Relaxed structures: ZrTiN2I2

Sheets with different numbers of (001) layers were taken from layered ZrTiN2I2, stacked as in the bulk. Indices refer to the conventional cell of the ordered crystal (Pmm2). Each sheet stands free in vacuum, and its atoms and in-plane lattice relaxed.

A sheet of ZrTiN2I2 (Pmm2), 1 layer, unstable to distortion according to a learned potential, relaxed in PBE+D3(BJ) (VASP):
6
Lattice="3.6283 0 0 0 4.0148 0 0 0 19.0525" pbc="T T F"
I 1.814 2.007 6.493
Ti 0 2.007 8.662
N 0 0 9.086
N 1.814 2.007 9.622
Zr 1.814 0 10.237
I 0 0 12.561

A sheet of ZrTiN2I2 (Pmm2), 2 layers, relaxed in PBE+D3(BJ) (VASP):
12
Lattice="3.6277 0 0 0 4.0152 0 0 0 28.1905" pbc="T T F"
I 1.814 2.008 6.491
Ti 0 2.008 8.659
N 0 0 9.081
N 1.814 2.008 9.621
Zr 1.814 0 10.233
I 0 0 12.552
I 1.814 2.008 15.641
Ti 0 2.008 17.804
N 0 0 18.225
N 1.814 2.008 18.765
Zr 1.814 0 19.377
I 0 0 21.7
